Trigonal CsAcSeTe from first principles

CsAcSeTe was built from KAcSeTe (R3m) by replacing K by Cs.

How was it computed?
We optimised the atoms and lattice with plane-wave r2SCAN in our DFT code, keeping the symmetry. We then ran the hybrid HSE06 (VASP) on the result. For comparison we relaxed it with PBEsol (our DFT code).

Computing times, on virtual CPUs of a shared AMD EPYC server
Method | k-points | One run
r2SCAN (our DFT code) | 8×8×8 | 2 min on 1 CPU
PBEsol (our DFT code) | 8×8×8 | 1.7 min on 1 CPU
r2SCAN+D3(BJ) (our DFT code) | 8×8×8 | 68 s on 1 CPU
HSE03 (our DFT code) | 4×4×4 | 60 s on 2 CPUs
HSE06 (VASP) | 4×4×4 | not given
HSE06+BSE (VASP) | 7×7×7 | not given
One run is the wall time to compute the 4-atom cell from scratch, at fixed geometry with those k-points, plus any analysis of its bands, orbitals and charges, which differs between methods. The time of a method with +BSE in its name includes its semilocal bands and screening, but not the run whose gap it borrows.

Spin-orbit coupling is left out of the properties listed below, though the crystal holds Ac and Te.

What does the calculation predict?
Property | r2SCAN | HSE06 | PBEsol
Band gap (eV) | 2.33 | 2.70 | 1.83
Formation energy (eV/atom) | −1.943 | n/a | −1.623
Volume per atom (Å³) | 42.68 | n/a | 40.69
Mean static permittivity | 11.0 | n/a | 12.1
Bulk modulus (GPa) | n/a | n/a | 28
Harmonic-mean electron mass (m_e) | 0.516 | n/a | n/a

In r2SCAN the gap is indirect; the valence edge is mainly Te p; the conduction edge is mainly Ac d. Excitons were added by the Bethe-Salpeter equation (HSE06+BSE, in VASP), on r2SCAN bands moved rigidly to the gap of HSE06. In tests, such excitons' binding energies lay 10 to 90% above those of published calculations. The ions are held still. In a polar crystal their screening weakens the real binding, at times severalfold if it is well under 1 eV. The equation's k-mesh and limited bands can put its refractive index 5% off, or 10% near the absorption edge. HSE06's gap is often 1 to 3 eV too narrow in a wide-gap crystal, and about 1 eV in a thin film, which puts the excitons too low by as much, and an index up to 15% too high. In HSE06+BSE, the lowest direct exciton's binding energy is 0.39 eV, the lowest bright exciton's energy is 2.63 eV and the mean refractive index at 589 nm is 2.68. The binding energy counts from the smallest direct gap, and that exciton is dark or weak.

What is known of its stability?
At 0 K, r2SCAN finds no imaginary vibration at the zone centre.

Where are the atoms?
The crystal is trigonal (R3m). Its primitive cell in JSON:
{"lattice_angstrom": [[-2.3794, 4.1213, 0.0], [2.3794, 4.1213, 0.0], [-2.3794, -1.3738, -8.7045]], "species": ["Cs", "Se", "Te", "Ac"], "fractional": [[0.9999, 0.0002, 0.0004], [0.2351, 0.5299, 0.2948], [0.7686, 0.4627, 0.6941], [0.5084, 0.9831, 0.4747]]}

Cs has 3 Se at 3.76 and 3 Te at 3.83 Å; Ac has 3 Se at 3.16 and 3 Te at 3.35 Å.